Relaxed structures: CaWO4

In CaWO4, every Ca atom was replaced by Mg, Sr or Pb. Each began in the structure of CaWO4, and the atoms and the lattice relaxed within its symmetry.

SrWO4 (I41/amd), relaxed in PBE:
{"group": "I4_1/amd", "origin": 2, "cell": {"a": 7.771, "c": 6.926}, "sites": [["O", "16h", 0, 0.0681, 0.7159], ["Sr", "4b", 0, 0.25, 0.375], ["W", "4a", 0, 0.25, 0.875]]}

SrWO4 (I41/amd), held on the lattice of CaWO4, relaxed in PBE:
{"group": "I4_1/amd", "origin": 2, "cell": {"a": 7.446, "c": 6.722}, "sites": [["O", "16h", 0, 0.0626, 0.7114], ["Sr", "4b", 0, 0.25, 0.375], ["W", "4a", 0, 0.25, 0.875]]}
